Trigonal InAlO3 from first principles

This crystal was built from GaAlO3 (R3m; itself made from Al2O3 by substitution) by replacing Ga by In.

Structure relaxed by PBE+D3(BJ) in the program VASP. Also run on that structure: G0W0@PBE (VASP). Relaxed separately: the machine-learned potential MACE-MPA-0+D3(BJ) and r2SCAN+D3(BJ) (GPAW).

Computing times, on virtual CPUs of a shared server
Method | k-points | One run
PBE+D3(BJ) (VASP) | 9×9×9 | not given
r2SCAN+D3(BJ) (GPAW) | 9×9×9 | 7.8 min on 8 CPUs
HSE06@PBE (GPAW) | 5×5×5 | 13 min on 2 CPUs
G0W0@PBE (VASP) | 4×4×4 | not given
MACE-MPA-0+D3(BJ) | n/a | under 1 s on 1 CPU
One run is the wall time to compute the 5-atom cell from scratch, at fixed geometry with those k-points, plus any analysis of its bands, orbitals and charges, which differs between methods.

A machine-learned potential finds that this structure, once disturbed, distorts and gains at least 372 meV per atom. The G0W0@PBE gap is rough, as its k-mesh is coarse.

The crystal is trigonal (R3m). Its primitive cell in POSCAR format:
InAlO3
1.0
1.5777 2.7327 0
-1.5777 2.7327 0
0 -1.8218 6.9727
O Al In
3 1 1
Direct
0.9514 0.9514 0.8543
0.4253 0.4253 0.2758
0.178 0.178 0.5341
0.8144 0.8144 0.4432
0.3279 0.3279 0.9836

Al has 6 O at 1.93 to 2.16 Å; In has 4 O at 2.03 to 2.04 Å.

At 0 K, PBE+D3(BJ) finds it unstable against strain.

Property | Method and value
Band gap (eV) | PBE+D3(BJ) gives 0.53, G0W0@PBE gives 1.69, r2SCAN+D3(BJ) gives 1.13
Formation energy (eV/atom) | PBE+D3(BJ) gives −1.937, MACE-MPA-0+D3(BJ) gives −2.074
Volume per atom (Å³) | PBE+D3(BJ) gives 12.02, MACE-MPA-0+D3(BJ) gives 12.47, r2SCAN+D3(BJ) gives 11.74
Harmonic-mean electron mass (m_e) | PBE+D3(BJ) gives 0.184
Highest TO phonon at Γ (cm⁻¹) | PBE+D3(BJ) gives 644, MACE-MPA-0+D3(BJ) gives 632

In PBE+D3(BJ) the gap is indirect; the valence edge is mainly O p; the conduction edge is mainly O p and In s.